Relaxed structures: La2IrO5

In La2IrO5, one O atom in 20 (next to 1 Ir) was replaced by N, S or Cl. All runs used one cell of 32 atoms, in which the atoms and the lattice relaxed.

La2IrO5 (started in I-4), spin-polarized, relaxed in PBEsol:
{"group": "I4/m", "cell": {"a": 9.063, "c": 5.615}, "sites": [["Ir", "4e", 0, 0, 0.2651], ["La", "8h", 0.1033, 0.6835, 0], ["O", "4d", 0, 0.5, 0.25], ["O", "16i", 0.0947, 0.1892, 0.2524]]}

N substituting for O (next to 1 Ir) in La2IrO5 (I-4), 1 in 20, spin-polarized, relaxed in r2SCAN:
32
Lattice="-4.5573 -4.5794 -2.9071 4.5085 -4.5393 -2.8931 -4.54 -4.5852 8.7025" pbc="T T T"
O 0.817 -7.358 -4.323
Ir -0.074 -9.117 -4.203
La 1.618 -5.611 -2.864
Ir -0.077 -9.114 -1.592
O 2.807 -3.684 -1.502
O -1.763 -8.254 -1.429
O 0.797 -7.403 -1.435
O -2.901 -5.423 -1.432
O -0.029 -4.607 -1.432
La -2.938 -10.104 0.028
La -0.975 -6.235 0.017
La 0.87 -2.894 -0.007
O 0.834 -7.424 1.444
O -5.451 -6.294 1.437
O -2.887 -5.421 1.409
O -3.627 -11.953 1.455
O -4.575 -9.119 1.454
O -1.748 -8.244 1.541
O -0.028 -4.59 1.455
O -0.907 -1.762 1.464
La -5.466 -10.743 2.937
La -3.675 -7.417 2.867
La -1.673 -3.619 2.899
Ir -0.061 -9.092 4.207
N -1.595 -8.329 4.235
O -4.522 -9.109 4.346
O -5.403 -6.275 4.336
O -2.78 -5.489 4.312
O -7.404 -9.996 4.395
Ir -4.525 -4.587 4.46
La -6.22 -8.153 5.819
O -5.348 -6.382 7.249

N substituting for O (next to 1 Ir) in La2IrO5 (I-4), 1 in 20, spin-polarized, relaxed in PBEsol:
32
Lattice="-4.5355 -4.5391 -2.8335 4.5069 -4.5226 -2.8146 -4.5114 -4.5499 8.4796" pbc="T T T"
O 0.817 -7.336 -4.162
Ir -0.041 -9.049 -4.04
La 1.64 -5.516 -2.775
Ir -0.038 -9.064 -1.482
O -1.747 -8.201 -1.402
O 0.837 -7.345 -1.419
O 0.001 -4.548 -1.403
O 2.793 -3.645 -1.397
O -2.843 -5.374 -1.34
La -2.896 -10.046 0
La -0.943 -6.205 0.007
La 0.909 -2.863 0.024
O -4.556 -9.084 1.413
O -1.73 -8.222 1.439
O 0.849 -7.359 1.378
O -5.412 -6.264 1.377
O -2.834 -5.4 1.369
O -0.013 -4.539 1.415
O -3.609 -11.87 1.459
O -0.872 -1.697 1.488
La -3.65 -7.376 2.768
La -1.681 -3.622 2.823
La -5.447 -10.69 2.853
N -1.592 -8.269 4.118
O -4.489 -9.072 4.241
Ir -0.044 -9.036 4.157
O -5.39 -6.279 4.181
O -2.781 -5.448 4.175
Ir -4.518 -4.56 4.189
O -7.364 -9.902 4.268
La -6.166 -8.1 5.673
O -5.325 -6.325 7.095

N substituting for O (next to 1 Ir) in La2IrO5 (I-4), 1 in 20, spin-polarized, relaxed in HSE06:
32
Lattice="-4.5343 -4.559 -2.9367 4.4882 -4.5201 -2.9248 -4.52 -4.558 8.785" pbc="T T T"
Ir -0.084 -9.085 -4.356
O 0.821 -7.308 -4.406
La 1.584 -5.638 -2.884
Ir -0.094 -9.07 -1.619
O 2.782 -3.673 -1.597
O -2.901 -5.406 -1.492
O -1.764 -8.228 -1.443
O 0.751 -7.396 -1.424
O -0.041 -4.613 -1.433
La -1.014 -6.2 0.033
La 0.85 -2.912 -0.01
La -2.943 -10.055 0.061
O 0.84 -7.402 1.442
O -2.892 -5.371 1.423
O -0.93 -1.795 1.423
O -3.597 -11.875 1.49
O -4.548 -9.046 1.468
O -5.412 -6.235 1.468
O -0.037 -4.593 1.481
O -1.752 -8.18 1.566
La -3.622 -7.374 2.905
La -1.645 -3.595 2.929
La -5.428 -10.653 2.978
Ir -0.04 -9.049 4.288
N -1.542 -8.307 4.266
O -2.733 -5.48 4.344
O -4.482 -9.04 4.392
O -5.363 -6.216 4.361
O -7.369 -9.923 4.451
Ir -4.485 -4.558 4.528
La -6.176 -8.077 5.889
O -5.302 -6.36 7.33

N substituting for O (next to 1 Ir) in La2IrO5 (I-4), 1 in 20, spin-polarized, relaxed in HSEsol:
32
Lattice="-4.504 -4.5258 -2.8947 4.4601 -4.4905 -2.8807 -4.4868 -4.5266 8.6577" pbc="T T T"
Ir -0.078 -9.022 -4.292
O 0.817 -7.259 -4.338
La 1.588 -5.586 -2.85
Ir -0.087 -9.008 -1.586
O 2.763 -3.648 -1.56
O -2.872 -5.367 -1.464
O -1.751 -8.169 -1.419
O 0.755 -7.339 -1.409
O -0.036 -4.578 -1.416
La -0.999 -6.16 0.029
La 0.856 -2.884 -0.011
La -2.914 -9.983 0.054
O -4.516 -8.985 1.445
O 0.833 -7.345 1.428
O -5.377 -6.195 1.441
O -2.865 -5.335 1.4
O -0.916 -1.781 1.41
O -3.575 -11.796 1.462
O -0.03 -4.558 1.457
O -1.735 -8.131 1.562
La -5.391 -10.593 2.929
La -3.605 -7.321 2.864
La -1.638 -3.571 2.884
Ir -0.042 -8.989 4.227
N -1.543 -8.244 4.206
O -4.451 -8.981 4.327
O -5.328 -6.178 4.307
O -2.717 -5.435 4.287
O -7.314 -9.859 4.381
Ir -4.457 -4.526 4.458
La -6.139 -8.035 5.801
O -5.268 -6.314 7.22

S substituting for O (next to 1 Ir) in La2IrO5 (I-4), 1 in 20, spin-polarized, relaxed in r2SCAN:
32
Lattice="-4.6028 -4.5532 -2.9263 4.638 -4.609 -2.8931 -4.5612 -4.5418 8.6941" pbc="T T T"
Ir 0.02 -9.175 -4.354
O 0.844 -7.434 -4.42
La 1.628 -5.672 -2.869
O 2.893 -3.796 -1.673
Ir -0.012 -9.103 -1.384
O 0.911 -7.345 -1.37
O -2.917 -5.38 -1.382
O 0.048 -4.637 -1.413
O -1.72 -8.228 -1.283
La -2.93 -10.156 0.003
La 1.056 -2.961 0.009
La -0.883 -6.213 0.053
O -3.437 -12.119 1.378
O -4.61 -9.1 1.432
O -5.632 -6.25 1.432
O -2.979 -5.37 1.414
O -0.849 -1.721 1.354
O 0.933 -7.381 1.461
O 0.007 -4.567 1.471
O -1.631 -8.223 1.925
La -4.026 -7.28 2.832
La -5.519 -10.702 2.925
La -1.714 -3.558 2.881
S -1.566 -8.282 3.638
O -2.786 -5.455 4.235
O -4.553 -9.087 4.364
O -5.534 -6.237 4.365
Ir -4.487 -4.56 4.42
O -7.214 -10.101 4.486
La -6.192 -8.147 5.829
Ir -4.348 -4.66 7.004
O -5.22 -6.368 7.236

S substituting for O (next to 1 Ir) in La2IrO5 (I-4), 1 in 20, spin-polarized, relaxed in HSE06:
32
Lattice="-4.5795 -4.5241 -2.9522 4.6313 -4.5911 -2.9272 -4.5489 -4.5108 8.7848" pbc="T T T"
O 0.843 -7.4 -4.491
Ir 0.033 -9.126 -4.427
La 1.594 -5.658 -2.874
O 2.89 -3.79 -1.747
O -2.912 -5.336 -1.416
O 0.053 -4.603 -1.417
Ir -0.005 -9.05 -1.344
O -1.706 -8.187 -1.258
O 0.91 -7.289 -1.349
La -2.926 -10.125 -0.01
La 1.073 -2.957 0.021
La -0.864 -6.165 0.066
O -0.843 -1.701 1.336
O -3.396 -12.101 1.387
O -4.587 -9.055 1.46
O 0.922 -7.314 1.454
O -5.607 -6.217 1.485
O -2.985 -5.318 1.464
O 0.004 -4.526 1.49
O -1.621 -8.172 1.948
La -4.013 -7.241 2.875
La -1.702 -3.521 2.935
La -5.518 -10.62 2.964
S -1.533 -8.249 3.624
O -2.776 -5.414 4.276
O -4.528 -9.034 4.425
O -5.527 -6.212 4.387
Ir -4.475 -4.529 4.444
O -7.158 -10.05 4.562
La -6.145 -8.082 5.882
Ir -4.298 -4.653 7.035
O -5.151 -6.321 7.3

S substituting for O (next to 1 Ir) in La2IrO5 (I-4), 1 in 20, spin-polarized, relaxed in HSEsol:
32
Lattice="-4.55 -4.4937 -2.9134 4.5874 -4.5548 -2.8752 -4.5025 -4.4885 8.6551" pbc="T T T"
O 0.831 -7.348 -4.412
Ir 0.024 -9.063 -4.342
La 1.594 -5.608 -2.845
O 2.861 -3.757 -1.69
O -2.886 -5.306 -1.384
O 0.051 -4.57 -1.4
Ir -0.008 -8.988 -1.339
O -1.7 -8.13 -1.251
O 0.901 -7.241 -1.34
La -2.899 -10.045 -0.001
La 1.068 -2.936 0.022
La -0.862 -6.131 0.068
O -0.833 -1.693 1.329
O -3.394 -11.998 1.386
O -4.557 -8.993 1.431
O 0.912 -7.266 1.446
O -5.563 -6.176 1.441
O -2.949 -5.291 1.426
O 0.009 -4.496 1.472
O -1.618 -8.123 1.921
La -3.978 -7.193 2.826
La -5.466 -10.566 2.906
La -1.695 -3.504 2.885
S -1.536 -8.196 3.593
O -2.75 -5.388 4.215
O -5.485 -6.176 4.329
O -4.487 -8.982 4.351
Ir -4.44 -4.503 4.375
O -7.102 -9.979 4.49
La -6.097 -8.041 5.799
Ir -4.266 -4.62 6.952
O -5.119 -6.285 7.204
